Relaxed structures: KH8N3

In KH8N3, one N atom in 18 (3-fold site) was replaced by C, O or P. All runs used one cell of 72 atoms, in which the atoms and the lattice relaxed.

C substituting for N (3-fold site) in KH8N3 (C2221), 1 in 18, spin-polarized, relaxed in r2SCAN:
72
Lattice="3.4104 -4.904 6.6045 3.4418 5.0189 6.6736 -6.8344 0.0227 6.6288" pbc="T T T"
K -0.001 -0.691 1.559
N -2.076 0.049 3.277
N 1.636 -1.613 3.84
H -2.719 0.027 4.073
H 1.705 -1.531 4.854
H -1.642 -1.697 5.066
K -0.075 0.569 5.07
H 1.783 3.391 5.082
H -4.011 0.018 5.752
H 2.795 0.043 5.873
N -1.593 -1.792 6.08
N 1.799 3.226 6.087
H 1.926 2.215 6.242
H -2.525 -1.535 6.407
H 0.863 3.467 6.41
N -4.672 -0.079 6.525
N 2.129 0.053 6.649
H 0.926 -3.352 6.792
H -2.549 1.598 6.875
H 1.985 -2.115 7.012
H -1.46 2.811 7.074
N 1.847 -3.125 7.163
N -1.616 1.804 7.229
H -4.052 -0.042 7.338
H 2.756 0.103 7.456
H 1.769 -3.286 8.169
H -1.678 1.648 8.236
K 0.009 -0.587 8.323
H -5.188 1.566 8.334
H -1.745 -3.274 8.39
H 1.602 1.745 8.399
H -2.748 0.045 9.21
H 4.023 0.088 9.22
N -1.794 -3.139 9.399
C -5.144 1.887 9.368
N 1.6 1.871 9.41
H -1.93 -2.134 9.586
H 4.742 -2.056 9.63
H 1.486 2.878 9.593
H -0.866 -3.384 9.742
H 2.547 1.621 9.704
N -2.086 -0.008 9.987
N 4.664 0.379 9.962
H -4.258 -1.383 10.132
H 2.534 -1.423 10.14
H -4.534 1.316 10.055
H -0.912 3.477 10.093
H 1.5 -2.691 10.325
H 4.891 2.411 10.295
H -1.968 2.257 10.364
N 1.631 -1.689 10.525
N -1.819 3.263 10.503
H -2.705 0.133 10.788
H 4.07 0.309 10.793
H 1.727 -1.57 11.533
H -1.7 3.434 11.503
K 0.04 0.665 11.622
H -1.677 -1.551 11.708
H 2.799 0.148 12.513
N -1.568 -1.73 12.708
H -1.435 -2.741 12.836
H 1.972 2.225 12.959
H -2.475 -1.504 13.113
N 2.158 0.064 13.306
H -2.506 1.608 13.399
H -1.421 2.827 13.607
N -1.597 1.83 13.802
H 2.808 0.042 14.096
H -1.726 1.717 14.811
K -0.029 -0.466 14.94
H 4.125 0.119 15.767
K 0.012 0.781 18.22

C substituting for N (3-fold site) in KH8N3 (C2221), 1 in 18, spin-polarized, relaxed in PBEsol:
72
Lattice="3.4237 -4.7873 6.5621 3.4648 4.8983 6.6249 -6.8712 0.0117 6.5839" pbc="T T T"
K -0.005 -0.656 1.546
N -2.107 0.05 3.253
N 1.648 -1.567 3.801
H -2.757 0.02 4.057
H 1.719 -1.484 4.827
K -0.081 0.547 5.031
H 1.789 3.288 5.045
H -4.022 0.007 5.692
H 2.813 0.033 5.817
N -1.617 -1.768 6.056
N 1.806 3.129 6.063
H 1.928 2.099 6.226
H -2.56 -1.505 6.385
H 0.858 3.379 6.384
N -4.692 -0.086 6.474
N 2.14 0.046 6.601
H 0.916 -3.277 6.729
H -2.577 1.555 6.803
H 1.979 -2.01 6.944
N 1.847 -3.04 7.101
N -1.633 1.766 7.159
H -4.068 -0.041 7.297
H 2.772 0.101 7.418
H 1.767 -3.202 8.118
H -1.701 1.615 8.179
H -1.753 -3.197 8.328
K 0.005 -0.567 8.267
H -5.189 1.529 8.274
H 1.636 1.711 8.347
H -2.779 0.049 9.14
H 4.042 0.086 9.135
N -1.805 -3.061 9.349
C -5.17 1.833 9.328
N 1.631 1.838 9.37
H -1.938 -2.037 9.541
H 4.756 -1.971 9.603
H 1.518 2.864 9.554
H -0.867 -3.314 9.693
H 2.59 1.582 9.665
N -2.108 -0.011 9.923
N 4.686 0.385 9.885
H 2.553 -1.397 10.038
H -4.271 -1.343 10.047
H -4.531 1.264 10.009
H -0.895 3.395 10.013
H 1.511 -2.691 10.224
H 4.924 2.318 10.201
H -1.958 2.148 10.278
N 1.642 -1.671 10.43
N -1.812 3.171 10.423
H -2.732 0.126 10.736
H 4.094 0.295 10.728
H 1.747 -1.551 11.45
H -1.692 3.344 11.437
K 0.04 0.635 11.545
H -1.695 -1.532 11.618
H 1.793 3.222 11.654
H 2.827 0.127 12.407
N -1.583 -1.712 12.63
H -1.457 -2.743 12.761
H 1.971 2.11 12.89
H -2.499 -1.477 13.038
N 2.179 0.047 13.209
H -2.526 1.55 13.3
H -1.433 2.794 13.499
H 1.949 -1.997 13.556
N -1.606 1.779 13.704
H 2.834 0.034 14.009
H -1.736 1.665 14.725
K -0.025 -0.477 14.836
H 4.125 0.122 15.642
K 0.014 0.746 18.088

O substituting for N (3-fold site) in KH8N3 (C2221), 1 in 18, relaxed in r2SCAN:
72
Lattice="3.5902 -5.1129 6.6425 3.4897 4.9945 6.6075 -6.9958 0.0494 6.5817" pbc="T T T"
K 0.008 -0.586 1.719
N -2.11 0.067 3.337
H 1.197 -2.595 4.096
N 1.53 -1.631 4.069
H -2.743 0.102 4.142
K 0.074 0.75 4.932
H -1.623 -1.547 5.025
H 1.76 -1.363 5.038
H 2.381 2.955 5.036
H -4.284 0.356 5.853
N -1.577 -1.742 6.027
H 2.931 0.163 6.007
N 2.185 3.072 6.029
H 1.234 3.438 6.096
H -2.522 -1.569 6.368
H 2.164 2.109 6.409
N 2.181 0.004 6.687
N -4.817 0.157 6.707
H -2.495 1.517 6.729
H 1.022 -3.591 6.781
H -1.427 2.757 6.894
H 2.079 -2.367 7.014
N -1.581 1.764 7.11
N 1.942 -3.372 7.17
H -4.086 -0.25 7.297
H 2.719 -0.239 7.526
H -1.692 1.665 8.121
H 1.835 -3.509 8.179
K -0.064 -0.57 8.223
H -4.862 1.305 8.179
H 1.705 1.583 8.44
H -2.819 -0.255 9.09
H 4.357 -0.113 9.139
O -4.824 1.699 9.097
N -1.906 -3.383 9.259
H -2.092 -2.382 9.337
N 1.49 1.779 9.421
H -3.983 1.299 9.454
H 1.377 2.797 9.528
H -0.978 -3.527 9.659
H 4.877 -1.559 9.699
N -2.344 0.258 9.84
N 4.876 -0.552 9.901
H 2.349 1.547 9.924
H 2.24 -1.533 9.966
H -4.577 -1.591 10.15
H -0.944 3.479 10.109
H -2.082 2.305 10.309
H 1.351 -2.841 10.351
N 1.393 -1.817 10.46
N -1.874 3.299 10.486
H 4.276 -0.424 10.718
H -2.845 -0.074 10.668
H 1.593 -1.608 11.443
H -1.774 3.432 11.492
K -0.108 0.623 11.583
H -1.609 -1.757 11.66
H 2.721 0.113 12.299
N -1.619 -1.779 12.679
H 2.077 2.246 12.754
H -1.464 -2.75 12.971
H -2.569 -1.529 12.955
N 2.149 -0.089 13.128
H -1.501 2.842 13.57
H 2.877 -0.201 13.842
H -2.481 1.537 13.762
N -1.51 1.847 13.825
K 0.188 -0.942 14.814
H -1.263 1.809 14.812
H 1.696 1.398 14.869
H 4.304 -0.116 15.811
K 0.144 0.527 18.231

O substituting for N (3-fold site) in KH8N3 (C2221), 1 in 18, relaxed in PBEsol:
72
Lattice="3.604 -5.0276 6.6087 3.5034 4.8588 6.5335 -7.0964 0.0212 6.567" pbc="T T T"
K 0.01 -0.549 1.717
N -2.145 0.048 3.321
H 1.169 -2.561 4.096
N 1.496 -1.583 4.075
H -2.785 0.079 4.134
K 0.006 0.704 4.944
H -1.688 -1.552 5.028
H 2.375 2.836 5.007
H 1.746 -1.322 5.058
H -4.372 0.33 5.807
N -1.622 -1.744 6.043
H 2.949 0.092 5.979
N 2.186 2.946 6.012
H 1.234 3.336 6.089
H -2.569 -1.555 6.403
H 2.151 1.961 6.384
H 1.034 -3.572 6.708
N 2.179 -0.043 6.658
N -4.897 0.131 6.677
H -2.56 1.45 6.664
H 2.068 -2.311 6.974
N 1.946 -3.333 7.13
N -1.643 1.714 7.055
H -4.154 -0.296 7.257
H 2.706 -0.259 7.524
H 1.806 -3.474 8.146
H -4.922 1.228 8.083
H -1.763 1.602 8.076
K -0.08 -0.576 8.187
H 1.726 1.524 8.395
H -2.873 -0.278 8.98
H 4.407 -0.233 9.025
O -4.876 1.639 9.019
N -1.974 -3.319 9.226
H -2.158 -2.304 9.287
H -4.009 1.236 9.375
N 1.487 1.719 9.383
H 1.403 2.757 9.501
H -1.039 -3.459 9.642
H 5.016 -1.677 9.583
N -2.436 0.274 9.741
N 4.934 -0.66 9.803
H 2.242 -1.511 9.903
H 2.336 1.453 9.908
H -0.973 3.391 10.015
H -4.712 -1.557 10.119
H -2.13 2.197 10.191
H 1.362 -2.858 10.273
N 1.387 -1.817 10.391
N -1.915 3.203 10.388
H 4.3 -0.575 10.614
H -2.906 -0.106 10.58
H 1.58 -1.605 11.39
H -1.818 3.328 11.408
K -0.156 0.583 11.508
H -1.697 -1.779 11.592
H 2.699 0.048 12.212
N -1.69 -1.789 12.621
H 2.035 2.09 12.704
H -1.536 -2.773 12.923
H -2.644 -1.528 12.912
N 2.113 -0.121 13.051
H 2.102 -2.303 13.445
H -1.608 2.8 13.442
H -2.589 1.468 13.634
N -1.608 1.788 13.691
H 2.843 -0.223 13.779
K 0.136 -0.968 14.721
H -1.351 1.74 14.686
H 1.66 1.311 14.753
H 4.29 -0.18 15.679
K 0.052 0.429 18.094

P substituting for N (3-fold site) in KH8N3 (C2221), 1 in 18, relaxed in r2SCAN:
72
Lattice="3.3751 -5.0234 6.621 3.455 5.0713 6.6117 -7.0419 -0.0656 6.7326" pbc="T T T"
K 0.224 -0.559 1.711
N -2.121 -0.111 3.225
H 1.666 -2.573 3.963
N 1.8 -1.566 4.035
H -2.82 -0.071 3.972
H -1.767 -1.725 5.024
H 1.929 -1.348 5.027
K -0.074 0.44 5.118
H 1.885 3.094 5.318
H -3.965 -0.217 5.845
N -1.679 -1.953 6.016
H 2.815 0.209 6.161
N 1.998 3.166 6.331
H -2.601 -1.75 6.406
N -4.733 -0.3 6.514
H 0.784 -3.536 6.657
H 2.039 2.19 6.652
H 1.116 3.541 6.674
N 2.144 -0.012 6.902
H -2.622 1.505 6.878
N 1.71 -3.368 7.046
H 1.887 -2.362 6.968
H -1.471 2.655 7.085
N -1.679 1.662 7.227
H -4.285 -0.024 7.391
H 2.759 -0.397 7.626
H 1.627 -3.584 8.041
H -1.732 1.486 8.232
K -0.149 -0.779 8.306
H 4.004 -2.524 8.415
H 1.596 1.387 8.532
H -4.471 1.772 8.818
H 0.734 4.829 9.016
H -2.897 -0.189 9.119
N -2.119 -3.331 9.334
H 3.818 0.853 9.442
N 1.27 1.718 9.448
P 4.867 -2.755 9.524
H 1.305 2.745 9.468
H -2.216 -2.334 9.594
H -1.205 -3.636 9.668
N -2.285 -0.236 9.938
H 4.576 -0.464 10.031
H 1.975 1.418 10.114
H -0.932 3.267 10.11
H 1.309 -3.014 10.209
N 4.387 0.536 10.222
H 2.347 -1.754 10.266
H -4.343 -1.407 10.338
N 1.377 -2.008 10.438
H -2.188 2.256 10.35
N -1.877 3.22 10.485
H -2.924 0.101 10.664
H 3.786 0.568 11.045
H 1.246 -1.918 11.442
H -1.777 3.388 11.488
H -1.876 -1.707 11.633
K -0.247 0.549 11.617
H 2.65 -0.545 12.398
N -1.653 -1.883 12.616
H -1.493 -2.886 12.747
H 1.922 2.099 12.698
H -2.503 -1.672 13.134
N 2.069 -0.045 13.073
H -1.45 2.785 13.635
H 2.711 0.068 13.862
H -2.54 1.557 13.868
N -1.559 1.808 13.977
K -0.019 -0.693 14.833
H 1.406 1.714 14.931
H -1.389 1.848 14.978
K -0.09 0.518 18.321

P substituting for N (3-fold site) in KH8N3 (C2221), 1 in 18, relaxed in PBEsol:
72
Lattice="3.3834 -4.867 6.5561 3.4919 4.9585 6.5667 -7.133 -0.0698 6.6995" pbc="T T T"
K 0.206 -0.526 1.698
N -2.162 -0.151 3.203
H 1.649 -2.459 3.927
N 1.824 -1.443 4.014
H -2.876 -0.126 3.95
H 1.954 -1.238 5.024
K -0.097 0.449 5.083
H 1.952 2.987 5.235
H -3.994 -0.216 5.808
N -1.697 -1.919 5.955
H 2.837 0.199 6.129
H -2.631 -1.707 6.34
N 2.062 3.068 6.261
N -4.802 -0.263 6.447
H 0.788 -3.445 6.608
H 2.077 2.078 6.6
H 1.172 3.466 6.591
H -2.668 1.474 6.811
H 1.884 -2.235 6.925
N 2.142 -0.013 6.863
N 1.716 -3.259 7.015
H -1.506 2.644 7.019
N -1.715 1.635 7.166
H -4.387 0.025 7.348
H 2.75 -0.374 7.619
H 1.614 -3.468 8.023
K -0.191 -0.764 8.248
H -1.771 1.457 8.183
H 4.026 -2.247 8.286
H 1.581 1.321 8.42
H -4.623 1.705 8.801
H 0.737 4.691 8.93
H -2.963 -0.115 9.062
N -2.231 -3.202 9.27
P 4.813 -2.566 9.443
H 3.782 0.987 9.44
N 1.248 1.638 9.357
H 1.31 2.679 9.417
H -2.304 -2.187 9.544
H -1.322 -3.54 9.616
N -2.342 -0.192 9.884
H 4.591 -0.343 9.984
H 1.943 1.286 10.025
H -0.925 3.201 10.025
H 1.265 -3.013 10.113
H 2.326 -1.747 10.157
N 4.367 0.656 10.217
N 1.342 -1.987 10.338
H -4.391 -1.308 10.286
H -2.163 2.143 10.282
N -1.881 3.134 10.401
H -2.98 0.124 10.632
H 3.758 0.64 11.051
H 1.217 -1.888 11.354
H -1.791 3.34 11.412
H -1.908 -1.651 11.534
K -0.254 0.545 11.536
H 1.713 3.268 11.515
H 2.65 -0.545 12.274
N -1.648 -1.861 12.516
H -1.534 -2.892 12.626
H 1.937 2.001 12.6
N 2.084 -0.027 12.964
H -2.473 -1.619 13.081
H -1.461 2.803 13.525
H 2.743 0.08 13.753
H -2.553 1.546 13.765
N -1.562 1.803 13.866
K -0.024 -0.68 14.725
H 1.346 1.737 14.812
H -1.377 1.838 14.876
K -0.163 0.561 18.195
